Relaxed structures: Ti2CuAl

Shear strain was applied to Ti2CuAl between [001] and [100]. The strain is the decrease of the right angle between them, in hundredths of a radian. Indices refer to the conventional cell of the ordered crystal (Pmmm). On the tetragonal axes of the simpler crystal in which Al and Cu aren't told apart, [001] is of the type <100> and [100] is of the type <100>. Only the atoms relaxed in the strained cells.

Ti2CuAl (Pmmm), +1.5% shear strain between [001] and [100], relaxed in PBE (VASP):
{"group": "P2/m", "cell": {"a": 2.909, "b": 3.914, "c": 5.367, "beta": 90.86}, "sites": [["Al", "1a", 0, 0, 0], ["Cu", "1c", 0, 0, 0.5], ["Ti", "2n", 0.4977, 0.5, 0.7453]]}

Ti2CuAl (Pmmm), +3% shear strain between [001] and [100], relaxed in PBE (VASP):
{"group": "P2/m", "cell": {"a": 2.909, "b": 3.914, "c": 5.368, "beta": 91.72}, "sites": [["Al", "1a", 0, 0, 0], ["Cu", "1c", 0, 0, 0.5], ["Ti", "2n", 0.4953, 0.5, 0.7452]]}

Ti2CuAl (Pmmm), +4.5% shear strain between [001] and [100], relaxed in PBE (VASP):
{"group": "P2/m", "cell": {"a": 2.91, "b": 3.914, "c": 5.368, "beta": 92.58}, "sites": [["Al", "1a", 0, 0, 0], ["Cu", "1c", 0, 0, 0.5], ["Ti", "2n", 0.4928, 0.5, 0.7452]]}
